Relaxed structures: Ge2S3Te

Biaxial strain was applied to a sheet of Ge2S3Te in its plane. Positive strain is tensile. Only the atoms relaxed in the strained cells.

A sheet of Ge2S3Te, -1.6% biaxial strain in its plane, relaxed in r2SCAN (VASP):
12
Lattice="3.3989 0 0 0 12.1673 0 0 0 16.2341" pbc="T T F"
Te 0 1.949 6.188
S 1.699 5.178 6.705
S 0 8.095 6.783
S 1.699 11.026 6.835
Ge 0 0 8.117
Ge 1.699 3.159 8.094
Ge 0 6.084 8.117
Ge 1.699 9.008 8.14
S 1.699 1.141 9.4
S 0 4.072 9.451
S 1.699 6.989 9.529
Te 0 10.219 10.047

A sheet of Ge2S3Te, -1.6% biaxial strain in its plane, relaxed in PBEsol (GPAW):
12
Lattice="3.3478 0 0 0 12.0921 0 0 0 16.2341" pbc="T T F"
Te 0 1.948 6.211
S 1.674 5.092 6.715
S 0 8.012 6.695
S 1.674 10.972 6.791
Ge 1.674 8.943 8.048
Ge 0 0 8.117
Ge 0 6.046 8.117
Ge 1.674 3.15 8.186
S 1.674 1.12 9.443
S 0 4.08 9.539
S 1.674 7.001 9.519
Te 0 10.144 10.023

A sheet of Ge2S3Te, -0.8% biaxial strain in its plane, relaxed in r2SCAN (VASP):
12
Lattice="3.4265 0 0 0 12.2663 0 0 0 16.2341" pbc="T T F"
Te 0 1.969 6.201
S 1.713 5.224 6.711
S 0 8.162 6.793
S 1.713 11.118 6.84
Ge 0 0 8.117
Ge 1.713 3.182 8.09
Ge 0 6.133 8.117
Ge 1.713 9.084 8.144
S 1.713 1.148 9.395
S 0 4.104 9.441
S 1.713 7.043 9.523
Te 0 10.298 10.033

A sheet of Ge2S3Te, -0.8% biaxial strain in its plane, relaxed in PBEsol (GPAW):
12
Lattice="3.375 0 0 0 12.1905 0 0 0 16.2341" pbc="T T F"
Te 0 1.966 6.223
S 1.688 5.138 6.721
S 0 8.081 6.707
S 1.688 11.061 6.799
Ge 0 0 8.117
Ge 0 6.095 8.117
Ge 1.688 9.015 8.054
Ge 1.688 3.175 8.18
S 1.688 1.13 9.435
S 0 4.109 9.527
S 1.688 7.053 9.514
Te 0 10.224 10.011

A sheet of Ge2S3Te, +0.8% biaxial strain in its plane, relaxed in r2SCAN (VASP):
12
Lattice="3.4818 0 0 0 12.4641 0 0 0 16.2341" pbc="T T F"
Te 0 2.006 6.226
S 1.741 5.311 6.725
S 0 8.294 6.808
S 1.741 11.302 6.847
Ge 0 0 8.117
Ge 1.741 3.228 8.09
Ge 0 6.232 8.117
Ge 1.741 9.236 8.145
S 1.741 1.162 9.387
S 0 4.17 9.426
S 1.741 7.153 9.509
Te 0 10.458 10.008

A sheet of Ge2S3Te, +0.8% biaxial strain in its plane, relaxed in PBEsol (GPAW):
12
Lattice="3.4295 0 0 0 12.3871 0 0 0 16.2341" pbc="T T F"
Te 0 2 6.243
S 1.715 5.232 6.731
S 0 8.219 6.733
S 1.715 11.241 6.816
Ge 0 0 8.117
Ge 0 6.194 8.117
Ge 1.715 9.162 8.068
Ge 1.715 3.225 8.166
S 1.715 1.146 9.418
S 0 4.168 9.501
S 1.715 7.155 9.503
Te 0 10.387 9.991

A sheet of Ge2S3Te, +1.6% biaxial strain in its plane, relaxed in r2SCAN (VASP):
12
Lattice="3.5094 0 0 0 12.563 0 0 0 16.2341" pbc="T T F"
Te 0 2.023 6.236
S 1.755 5.355 6.731
S 0 8.36 6.817
S 1.755 11.393 6.853
Ge 0 0 8.117
Ge 1.755 3.254 8.088
Ge 0 6.282 8.117
Ge 1.755 9.309 8.146
S 1.755 1.17 9.381
S 0 4.204 9.417
S 1.755 7.208 9.503
Te 0 10.54 9.998

A sheet of Ge2S3Te, +1.6% biaxial strain in its plane, relaxed in PBEsol (GPAW):
12
Lattice="3.4567 0 0 0 12.4854 0 0 0 16.2341" pbc="T T F"
Te 0 2.016 6.252
S 1.728 5.28 6.736
S 0 8.288 6.747
S 1.728 11.331 6.825
Ge 0 0 8.117
Ge 0 6.243 8.117
Ge 1.728 9.235 8.076
Ge 1.728 3.25 8.158
S 1.728 1.154 9.409
S 0 4.197 9.487
S 1.728 7.205 9.498
Te 0 10.47 9.983
